FeNO4 (Cmcm)

The starting structure is that of FePO4 (Cmcm), with P replaced by N.

Method
VASP relaxed the atoms and the lattice in PBE+U, with PBE PAW potentials (N, O, Fe_pv), a 520 eV cutoff, Gaussian smearing of 0.05 eV, U = 5.3 eV on Fe d and 5×4×3 k-points along the computed cell's own vectors. r2SCAN was run once at that geometry, with no U, from the same starting spins. The spins are collinear and spin–orbit coupling is left out, so no moment has an orbital part. An atom's moment is the part within a sphere round it, so the atoms' moments needn't add up to the cell's. In a test, such moments on V to Ni lay typically 0.2 to 0.4 μB from measured ordered moments. In a test, a search of spin orders like the one below ended with antiparallel spins for three in four known antiferromagnets, and with parallel ones for seven in eight ferromagnets.

Computing times, on virtual CPUs of a shared Intel Xeon server
Method | k-points | Work | Runs | Total CPU time
PBE+U (VASP) | 5×4×3 | 1 cell of 24 atoms, relaxed | 8 | 96 min
r2SCAN (VASP) | 5×4×3 | 1 cell of 24 atoms, fixed geometry | 1 | 36 min
A total includes any relaxation, mostly from another method's geometry, and further runs for band edges, spin states, other properties or references, whose cells and meshes can differ.

A machine-learned potential finds that the relaxed structure, once disturbed, distorts and gains about 198 meV per atom or more. The PBE+U formation energy is against the pure elements, each relaxed by the same method but with no U on Fe. It includes the fitted corrections of Wang et al. (2021) that the Materials Project uses: −0.687 eV for each O and −2.256 eV for each Fe. In a test on known compounds, such values lay typically 0.05 eV per atom from measured enthalpies, and over 0.18 in one case of ten. It doesn't show whether the crystal is stable against other compounds.

Results
Net spin moment of the 24-atom cell: PBE+U gives 0.00 μB, r2SCAN gives 0.00 μB
Formation energy: PBE+U gives −0.776 eV/atom
Volume: PBE+U gives 10.06 Å³ per atom

In PBE+U the state given has antiparallel spins that cancel, and a gap at the computed k-points. Its spins started with sizes of 5 μB on Fe. The cell was doubled to hold this order. The crystal was first relaxed from a start with parallel spins, and two other patterns of signs were then tried at that geometry. The lower lay 24 meV per atom of Fe below the first state, so it was relaxed in its turn and is the one given. The first had parallel spins, with a net moment of 20.00 μB for this cell. An order that wasn't tried may lie lower. The relaxation kept the symmetry of the atoms and their starting spins. Any distortions of under 0.02 Å were then averaged out.

Structure
The crystal is orthorhombic (Cmcm). Its 24-atom cell in POSCAR format:
FeNO4
1.0
4.968 0 0
0 0 6.2996
0 -7.7131 0
N O Fe
4 16 4
Direct
0.5 0.75 0.84
0.5 0.25 0.16
0 0.75 0.34
0 0.25 0.66
0.5 0.928 0.7578
0.2598 0.75 0.9662
0.7402 0.75 0.9662
0.5 0.572 0.7578
0.5 0.428 0.2422
0.7402 0.25 0.0338
0.2598 0.25 0.0338
0.5 0.072 0.2422
0 0.928 0.2578
0.7598 0.75 0.4662
0.2402 0.75 0.4662
0 0.572 0.2578
0 0.428 0.7422
0.2402 0.25 0.5338
0.7598 0.25 0.5338
0 0.072 0.7422
0 0 0
0 0.5 0
0.5 0 0.5
0.5 0.5 0.5

Spin moments in μB, in the same order of atoms:
PBE+U: 0.00 0.00 0.00 0.00 −0.08 0.00 0.00 0.08 0.08 0.00 0.00 −0.08 0.08 0.00 0.00 −0.08 −0.08 0.00 0.00 0.08 4.28 −4.28 −4.28 4.28
r2SCAN: 0.00 0.00 0.00 0.00 −0.10 0.00 0.00 0.10 0.10 0.00 0.00 −0.10 0.10 0.00 0.00 −0.10 −0.10 0.00 0.00 0.10 4.11 −4.11 −4.11 4.11